Relaxed structures: Ga5Al2P3As4

In Ga5Al2P3As4, one Al atom in 4 (next to 4 As) was replaced by Ge or Sn. All runs used one cell of 28 atoms, in which the atoms and the lattice relaxed.

Ga5Al2P3As4 (P1), relaxed in r2SCAN (VASP):
28
Lattice="-6.538 1.974 -0.0031 -0.0002 7.8953 -0.0002 1.1831 3.9479 -11.7696" pbc="T T T"
As -1.197 7.895 -11.307
As -1.197 11.843 -11.307
Ga -1.764 5.921 -9.989
Ga -1.764 9.869 -9.989
As -4.184 5.922 -9.619
As -4.184 9.87 -9.619
Ga -4.815 7.896 -8.331
Ga -4.815 11.844 -8.331
P -0.622 5.921 -7.915
P -0.622 9.869 -7.915
Al -1.225 3.947 -6.721
Al -1.225 7.895 -6.721
P -3.58 3.947 -6.309
P -3.58 7.895 -6.309
Ga -4.191 5.921 -5.115
Ga -4.192 9.869 -5.115
P 0.01 3.948 -4.688
P 0.01 7.896 -4.688
Ga -0.544 1.975 -3.469
Ga -0.544 5.923 -3.469
As -2.947 5.921 -3
As -2.947 9.869 -3
Al -3.531 3.948 -1.697
Al -3.531 7.895 -1.697
As -5.933 3.949 -1.307
As -5.933 7.896 -1.307
Ga -6.528 1.975 -0.002
Ga -6.529 5.923 -0.002

Ga5Al2P3As4 (P1), relaxed in PBEsol (VASP):
28
Lattice="-6.5307 1.9718 -0.004 0 7.8871 0 1.1802 3.9436 -11.753" pbc="T T T"
Ga -5.339 5.915 -11.755
Ga -5.339 9.859 -11.755
As -1.195 7.888 -11.285
As -1.195 11.831 -11.285
Ga -1.762 5.916 -9.97
Ga -1.762 9.86 -9.97
As -4.18 5.915 -9.604
As -4.18 9.859 -9.604
Ga -4.814 7.887 -8.318
Ga -4.814 11.831 -8.318
P -0.621 5.915 -7.903
P -0.621 9.859 -7.903
Al -1.227 3.943 -6.71
Al -1.227 7.887 -6.71
P -3.583 3.944 -6.302
P -3.583 7.887 -6.302
Ga -4.191 5.916 -5.115
Ga -4.191 9.859 -5.115
P 0.013 3.943 -4.679
P 0.013 7.887 -4.679
Ga -0.541 1.972 -3.467
Ga -0.541 5.915 -3.467
As -2.94 5.914 -3.007
As -2.94 9.858 -3.007
Al -3.524 3.943 -1.696
Al -3.524 7.886 -1.696
As -5.93 3.943 -1.306
As -5.93 7.887 -1.306

Ge substituting for Al (next to 4 As) in Ga5Al2P3As4 (P1), 1 in 4, relaxed in r2SCAN (VASP):
28
Lattice="-6.5463 1.9849 0.0005 -0.005 7.9231 0.0305 1.1747 3.9152 -11.8077" pbc="T T T"
Ga -5.348 5.914 -11.795
Ga -5.353 9.852 -11.779
As -1.202 7.894 -11.32
As -1.207 11.863 -11.282
Ga -1.786 5.924 -9.99
Ga -1.782 9.862 -9.987
As -4.208 5.919 -9.632
As -4.201 9.868 -9.627
Ga -4.835 7.895 -8.328
Ga -4.834 11.846 -8.336
P -0.635 5.923 -7.914
P -0.632 9.876 -7.914
Al -1.231 3.93 -6.742
Al -1.238 7.902 -6.716
P -3.589 3.926 -6.347
P -3.594 7.902 -6.301
Ga -4.204 5.897 -5.151
Ga -4.223 9.884 -5.118
P 0.011 3.935 -4.706
P -0.012 7.908 -4.673
Ga -0.542 1.968 -3.478
Ga -0.528 5.91 -3.477
As -2.957 2.047 -3.028
As -2.943 5.852 -3.03
Al -3.552 3.953 -1.653
Ge -3.512 7.907 -1.71
As -5.954 3.97 -1.303
As -5.959 7.933 -1.277

Ge substituting for Al (next to 4 As) in Ga5Al2P3As4 (P1), 1 in 4, relaxed in PBEsol (VASP):
28
Lattice="-6.542 1.9864 -0.0009 -0.0085 7.9174 0.0311 1.1691 3.911 -11.7837" pbc="T T T"
Ga -5.345 5.909 -11.772
Ga -5.35 9.847 -11.754
As -1.201 7.89 -11.289
As -1.214 11.849 -11.266
Ga -1.79 5.917 -9.973
Ga -1.79 9.855 -9.964
As -4.21 5.918 -9.609
As -4.205 9.866 -9.601
Ga -4.842 7.893 -8.308
Ga -4.841 11.843 -8.313
P -0.641 5.915 -7.902
P -0.637 9.87 -7.899
Al -1.238 3.926 -6.727
Al -1.248 7.894 -6.707
P -3.594 3.928 -6.328
P -3.603 7.899 -6.288
Ga -4.208 5.898 -5.14
Ga -4.227 9.878 -5.113
P 0.008 3.93 -4.693
P -0.014 7.902 -4.669
Ga -0.541 1.961 -3.478
Ga -0.523 5.906 -3.478
As -2.954 2.04 -3.027
As -2.937 5.856 -3.024
Ge -3.512 7.901 -1.709
Al -3.55 3.95 -1.643
As -5.957 3.97 -1.304
As -5.954 7.93 -1.278

Sn substituting for Al (next to 4 As) in Ga5Al2P3As4 (P1), 1 in 4, relaxed in r2SCAN (VASP):
28
Lattice="-6.5562 1.9988 -0.0133 -0.0014 7.9903 0.0228 1.1569 3.9606 -11.8617" pbc="T T T"
Ga -5.364 5.985 -11.839
Ga 1.15 7.933 -11.826
As -1.245 7.963 -11.363
As -1.186 11.973 -11.222
Ga -1.802 6.002 -9.993
Ga -1.802 9.936 -10.006
As -4.227 5.984 -9.673
As -4.233 9.957 -9.688
Ga -4.853 7.977 -8.374
Ga -4.854 11.954 -8.411
P -0.645 5.989 -7.925
P -0.641 9.955 -7.94
Al -1.24 3.965 -6.785
Al -1.244 7.979 -6.736
P -3.606 3.962 -6.421
P -3.606 7.982 -6.344
Ga -4.217 5.941 -5.243
Ga -4.242 9.99 -5.196
P 0.021 3.969 -4.753
P -0.018 7.983 -4.691
Ga -0.518 2.005 -3.516
Ga -0.52 5.948 -3.532
As -2.94 2.165 -3.124
As -2.94 5.796 -3.135
Al -3.57 3.983 -1.659
Sn -3.48 7.973 -1.744
As -5.98 4.003 -1.321
As -6.072 7.993 -1.286

Sn substituting for Al (next to 4 As) in Ga5Al2P3As4 (P1), 1 in 4, relaxed in PBEsol (VASP):
28
Lattice="-6.5547 1.9956 -0.0101 -0.0035 7.9707 0.0315 1.1573 3.9376 -11.8437" pbc="T T T"
Ga -5.362 5.958 -11.816
Ga -5.397 9.894 -11.811
As -1.236 7.934 -11.331
As -1.189 11.932 -11.202
Ga -1.805 5.974 -9.975
Ga -1.804 9.9 -9.978
As -4.228 5.962 -9.652
As -4.232 9.925 -9.661
Ga -4.858 7.949 -8.353
Ga -4.859 11.916 -8.383
P -0.645 5.965 -7.912
P -0.64 9.926 -7.919
Al -1.244 3.949 -6.769
Al -1.249 7.951 -6.721
P -3.609 3.948 -6.406
P -3.613 7.958 -6.33
Ga -4.22 5.924 -5.233
Ga -4.245 9.958 -5.183
P 0.022 3.957 -4.74
P -0.015 7.958 -4.681
Ga -0.512 1.991 -3.515
Ga -0.515 5.931 -3.522
As -2.933 2.155 -3.126
As -2.934 5.783 -3.13
Sn -3.485 7.949 -1.737
Al -3.568 3.969 -1.642
As -5.983 3.994 -1.318
As -6.072 7.976 -1.274
